Crystal record: TiVCu3Pb3 (P4mm)

TiVCu3Pb3 was modelled from TiVCu3In3 (P4mm; itself made from VZn3 by substitution) by replacing In by Pb.

Method
GPAW relaxed the cell in PBEsol, with GPAW's PBE PAW data sets, plane waves to 550 eV, Gaussian smearing of 0.1 eV. That geometry also served for MS2 (VASP).

Computing times, on virtual CPUs of a shared server
Method | k-points | One run
PBEsol (GPAW) | 8×8×5 | 2.1 min on 8 CPUs
MS2 (VASP) | 8×8×5 | not given
One run is the wall time to compute the 8-atom cell from scratch, at fixed geometry with those k-points, plus any analysis of its bands, orbitals and charges, which differs between methods.

A machine-learned potential finds that this structure, once disturbed, distorts and gains at least 108 meV per atom. The density of states is a broadened average over interpolated bands, and can be 20% or more from the value at the Fermi level itself. The spins were started parallel, and another order may lie lower.

Structure
The crystal is tetragonal (P4mm). Its primitive cell in POSCAR format:
TiVCu3Pb3
1.0
4.4264 0 0
0 -4.4264 0
0 0 -7.3158
Ti V Cu Pb
1 1 3 3
Direct
0 0 0.9836
0 0 0.5342
0.5 0 0.7187
0 0.5 0.7187
0.5 0.5 0.5423
0.5 0.5 0.9316
0.5 0 0.2854
0 0.5 0.2854

Stability
In PBEsol it is unstable against its elements.

Properties
Formation energy (eV/atom): PBEsol gives 0.283
Spin moment per atom (μB): PBEsol gives 0.30, MS2 gives 0.36
Volume per atom (Å³): PBEsol gives 17.92
Density of states at E_F (states/eV per atom): PBEsol gives 0.79, MS2 gives 0.61

It has no band gap in PBEsol, and the states at the Fermi level are mainly V d and Ti d. Local-orbital PBE in the program CP2K has no result, as it didn't converge within the allowed steps. The machine-learned potential SevenNet-0 has no result, as it relaxes the crystal to another structure.